Orthorhombic Ge3Pb2C3 from first principles

Ge3Pb2C3 was derived from Ge3Si2C3 (Fmm2; itself made from C by substitution) by replacing Si by Pb.

Structure relaxed by r2SCAN in our DFT code. Relaxed separately: PBEsol (our DFT code), the hybrid HSE12+SOC (our DFT code) and the machine-learned potential MACE-MPA-0.

Computing times, on virtual CPUs of a shared AMD EPYC server
Method | k-points | One run
r2SCAN (our DFT code) | 9×9×9 | 2.5 min on 1 CPU
PBEsol (our DFT code) | 9×9×9 | 1.9 min on 1 CPU
MS2 (VASP) | 9×9×9 | not given
TASK (VASP) | 9×9×9 | not given
HSE06 (our DFT code) | 9×9×9 | 1.7 min on 12 CPUs
HSE12+SOC (our DFT code) | 9×9×9 | 13 min on 16 CPUs
MACE-MPA-0 | n/a | under 1 s on 1 CPU
One run is the wall time to compute the 8-atom cell from scratch, at fixed geometry with those k-points, plus any analysis of its bands, orbitals and charges, which differs between methods.

The formation energy's elemental references include diamond-cubic C. HSE12+SOC tends to make a metal's bands too wide and its moments too large, so a GGA is often nearer to measurement. HSE12 is a refit of the screened hybrid HSE06, with more exact exchange. The density of states is a broadened average over interpolated bands, and can be 20% or more from the value at the Fermi level itself.

The crystal is orthorhombic (Fmm2). Its primitive cell in extended XYZ format, in Å:
8
Lattice="0 3.596 5.2569 3.7077 0 5.2569 3.7077 3.596 0" pbc="T T T"
C 3.708 3.596 10.258
C 1.854 1.798 2.813
C 5.562 5.394 8.07
Pb 3.708 5.56 6.691
Pb 3.708 1.632 6.691
Ge 1.632 3.596 3.866
Ge 3.708 3.596 5.057
Ge 5.784 3.596 3.866

Property | r2SCAN | PBEsol | HSE12+SOC | MACE-MPA-0
Formation energy (eV/atom) | 0.916 | 0.958 | n/a | 0.841
Volume per atom (Å³) | 17.52 | 17.35 | 17.07 | 17.31
Bulk modulus (GPa) | n/a | 101 | n/a | 83
Density of states at E_F (states/eV per atom) | 0.02 | 0.04 | n/a | n/a
Shear modulus (GPa) | n/a | 59 | n/a | 31
Debye temperature from elasticity (K) | n/a | 347 | n/a | 255
Highest phonon at Γ (cm⁻¹) | 619 | 615 | n/a | 487

It has no band gap in r2SCAN.

At 0 K, r2SCAN finds no imaginary vibration at the zone centre. In r2SCAN it is unstable against its elements.